Relaxed structures: Cu2HgGeS4

In Cu2HgGeS4, one Ge atom in 4 was replaced by Sn or Bi. All runs used one cell of 32 atoms, in which the atoms and the lattice relaxed.

Sn substituting for Ge in Cu2HgGeS4 (Pmn21), 1 in 4, relaxed in r2SCAN:
32
Lattice="0 6.5969 -6.3532 0 -6.5889 -6.3449 -7.7413 0.004 -6.349" pbc="T T T"
Cu -5.775 1.111 -15.842
S -3.893 -1.934 -13.656
S -5.958 1.061 -13.556
Cu -1.961 -1.152 -12.705
Cu -5.787 -1.07 -12.708
Hg -3.867 2.289 -12.67
S -5.649 -1.039 -10.42
S -2.111 -1.009 -10.414
S -5.63 5.583 -10.418
S 0 1.927 -10.313
S -3.88 -4.319 -10.12
S -3.862 2.274 -10.124
Ge -3.87 -2.126 -9.557
Cu -5.781 1.105 -9.587
Ge -3.872 4.467 -9.561
Hg 0 -2.248 -9.545
Cu -1.966 1.107 -9.493
S -1.893 -5.646 -7.293
S -3.848 -1.938 -7.307
S -5.848 0.947 -7.297
S -1.784 1.057 -7.207
S 0 -2.101 -6.993
S 0 4.339 -6.904
Sn 0 -4.45 -6.375
Cu -5.78 -1.156 -6.356
Cu -1.954 -1.074 -6.359
Ge 0 2.139 -6.366
Hg -3.875 2.285 -6.321
S -2.093 -1.043 -4.071
S 0 1.928 -4.111
Cu -1.96 1.101 -3.238
Hg 0 -2.239 -3.111

Sn substituting for Ge in Cu2HgGeS4 (Pmn21), 1 in 4, relaxed in PBEsol:
32
Lattice="0 6.554 -6.3023 0 -6.5452 -6.2931 -7.678 0.0044 -6.2977" pbc="T T T"
Cu -5.725 1.101 -15.716
S -3.86 -1.912 -13.516
S -5.889 1.044 -13.453
Cu -5.742 -1.06 -12.605
Cu -1.941 -1.139 -12.602
Hg -3.83 2.283 -12.574
S -5.621 -1.019 -10.342
S -2.074 -0.99 -10.336
S -5.604 5.56 -10.341
S 0 1.907 -10.205
S -3.848 -4.322 -10.044
S -3.83 2.228 -10.049
Hg 0 -2.244 -9.47
Ge -3.837 -2.118 -9.481
Cu -5.733 1.096 -9.509
Ge -3.841 4.431 -9.485
Cu -1.953 1.097 -9.418
S -1.893 -5.622 -7.241
S -3.818 -1.917 -7.218
S -5.785 0.928 -7.246
S -1.789 1.039 -7.155
S 0 -2.055 -6.943
S 0 4.344 -6.856
Sn 0 -4.411 -6.325
Cu -5.737 -1.144 -6.304
Cu -1.936 -1.064 -6.307
Ge 0 2.133 -6.317
Hg -3.848 2.279 -6.276
S 0 1.909 -4.051
S -2.057 -1.023 -4.045
Cu -1.945 1.091 -3.211
Hg 0 -2.236 -3.093

Bi substituting for Ge in Cu2HgGeS4 (Pmn21), 1 in 4, relaxed in r2SCAN:
32
Lattice="0 6.6583 -6.4015 0 -6.6235 -6.365 -7.7617 0.0174 -6.3833" pbc="T T T"
Cu -5.756 1.145 -15.864
S -3.924 -1.944 -13.736
S -5.931 1.16 -13.573
Cu -1.995 -1.153 -12.786
Cu -5.797 -1.008 -12.792
Hg -3.769 2.325 -12.744
S -5.685 -1.062 -10.487
S -2.149 -0.983 -10.482
S -5.613 5.658 -10.501
S -3.89 -4.324 -10.175
S 0 1.876 -10.163
S -3.872 2.317 -10.193
Cu -5.788 1.098 -9.672
Hg 0 -2.236 -9.616
Ge -3.884 -2.123 -9.616
Ge -3.878 4.518 -9.634
Cu -2.006 1.127 -9.481
S -1.965 -5.774 -7.396
S -3.838 -1.961 -7.353
S -5.797 0.867 -7.414
S -1.831 1.143 -7.19
S 0 -1.835 -7.142
S 0 4.393 -6.924
Bi 0 -4.392 -6.378
Cu -5.767 -1.17 -6.402
Cu -1.964 -1.025 -6.408
Ge 0 2.187 -6.392
Hg -3.993 2.308 -6.36
S -2.077 -1.079 -4.104
S 0 1.965 -4.132
Cu -1.974 1.081 -3.289
Hg 0 -2.33 -3.111

Bi substituting for Ge in Cu2HgGeS4 (Pmn21), 1 in 4, relaxed in PBEsol:
32
Lattice="0 6.6065 -6.3467 0 -6.5737 -6.3125 -7.6944 0.0164 -6.3296" pbc="T T T"
Cu -5.701 1.125 -15.738
S -3.881 -1.919 -13.59
S -5.859 1.128 -13.471
Cu -1.964 -1.139 -12.669
Cu -5.742 -1.009 -12.678
Hg -3.742 2.319 -12.642
S -5.652 -1.039 -10.405
S -2.106 -0.965 -10.398
S -5.589 5.626 -10.415
S -3.857 -4.327 -10.096
S 0 1.868 -10.059
S -3.837 2.263 -10.113
Cu -5.737 1.09 -9.596
Ge -3.846 4.474 -9.551
Hg 0 -2.235 -9.543
Ge -3.849 -2.116 -9.534
Cu -1.993 1.109 -9.408
S -5.733 0.856 -7.357
S -1.961 -5.734 -7.34
S -3.813 -1.936 -7.26
S 0 -1.808 -7.088
S -1.835 1.111 -7.141
S 0 4.389 -6.875
Bi 0 -4.351 -6.325
Cu -5.73 -1.155 -6.339
Cu -1.953 -1.025 -6.348
Ge 0 2.17 -6.348
Hg -3.953 2.302 -6.312
S -2.042 -1.056 -4.076
S 0 1.939 -4.076
Cu -1.958 1.074 -3.266
Hg 0 -2.305 -3.089
